Relaxed structures: Ge3Si2C3

In Ge3Si2C3, every Ge atom was replaced by Sn or Pb. Each began in the structure of Ge3Si2C3, and the atoms and the lattice relaxed within its symmetry.

Sn3Si2C3 (P3m1), unstable to distortion according to a learned potential, relaxed in PBE (GPAW):
{"group": "P3m1", "cell": {"a": 3.32, "c": 14.712}, "sites": [["C", "1a", 0, 0, 0.7647], ["C", "1b", "1/3", "2/3", 0.4906], ["C", "1b", "1/3", "2/3", 0.5912], ["Si", "1a", 0, 0, 0.6412], ["Si", "1c", "2/3", "1/3", 0.2331], ["Sn", "1b", "1/3", "2/3", 0.0331], ["Sn", "1b", "1/3", "2/3", 0.8309], ["Sn", "1c", "2/3", "1/3", 0.4153]]}

Pb3Si2C3 (P3m1), unstable to distortion according to a learned potential, relaxed in PBE (GPAW):
{"group": "P3m1", "cell": {"a": 3.417, "c": 15.156}, "sites": [["C", "1a", 0, 0, 0.7588], ["C", "1b", "1/3", "2/3", 0.496], ["C", "1b", "1/3", "2/3", 0.5899], ["Pb", "1b", "1/3", "2/3", 0.0465], ["Pb", "1b", "1/3", "2/3", 0.8335], ["Pb", "1c", "2/3", "1/3", 0.4104], ["Si", "1a", 0, 0, 0.641], ["Si", "1c", "2/3", "1/3", 0.2239]]}

Sn3Si2C3 (P3m1), held on the lattice of Ge3Si2C3, relaxed in PBE (GPAW):
{"group": "P3m1", "cell": {"a": 3.299, "c": 11.785}, "sites": [["C", "1a", 0, 0, 0.7907], ["C", "1b", "1/3", "2/3", 0.4635], ["C", "1b", "1/3", "2/3", 0.5931], ["Si", "1a", 0, 0, 0.6393], ["Si", "1c", "2/3", "1/3", 0.1968], ["Sn", "1b", "1/3", "2/3", 0.0693], ["Sn", "1b", "1/3", "2/3", 0.8523], ["Sn", "1c", "2/3", "1/3", 0.395]]}
